Trigonal BaSrMg4Sb4 from first principles

BaSrMg4Sb4 was derived from BaMg2Bi2 (P-3m1) by making a 1 + 1 superlattice of Ba and Sr (0001) planes, then replacing Bi by Sb.

How was it computed?
The geometry is from PBE (VASP, 450 eV cutoff) under symmetry constraints. Single-point runs followed with the hybrid HSE06@PBE (GPAW) and GLLB-SC (GPAW). Values from the machine-learned potential PET-MAD-S 1.6 follow a separate relaxation.

Computing times, on virtual CPUs of a shared server
Method | k-points | One run
PBE (VASP) | 7×7×2 | not given
GLLB-SC (GPAW) | 7×7×2 | 3.2 min on 2 CPUs
HSE06@PBE (GPAW) | 4×4×1 | 2.1 min on 4 CPUs
PET-MAD-S 1.6 | n/a | under 1 s on 1 CPU
One run is the wall time to compute the 10-atom cell from scratch, at fixed geometry with those k-points, plus any analysis of its bands, orbitals and charges, which differs between methods.

What does the calculation predict?
Property | Method and value
Band gap (eV) | PBE gives 0.87, HSE06@PBE gives 1.42, GLLB-SC gives 1.91
Formation energy (eV/atom) | PBE gives −0.764, PET-MAD-S 1.6 gives −0.964
Volume per atom (Å³) | PBE gives 31.92, PET-MAD-S 1.6 gives 31.37
Bulk modulus (GPa) | PET-MAD-S 1.6 gives 37
Harmonic-mean electron mass (m_e) | PBE gives 0.344, GLLB-SC gives 0.389
Harmonic-mean hole mass (m_e) | PBE gives 0.22, GLLB-SC gives 0.28
Highest TO phonon at Γ (cm⁻¹) | PBE gives 250, PET-MAD-S 1.6 gives 260

In PBE the gap is indirect; the valence edge is mainly Sb p.

What is known of its stability?
At 0 K, PBE finds no imaginary vibration at the zone centre.

Where are the atoms?
The crystal is trigonal, P-3m1 (No. 164), with a = 4.785 Å, c = 16.098 Å. Its sites are Mg 2d (2/3, 1/3, 0.1810), 2d (1/3, 2/3, 0.3066); Sr 1a (0, 0, 0); Ba 1b (0, 0, 1/2); Sb 2d (1/3, 2/3, 0.1248), 2d (2/3, 1/3, 0.3624). Ba has 6 Sb at 3.54 Å; Sr has 6 Sb at 3.42 Å; Mg has 4 Sb at 2.90 to 2.93 Å.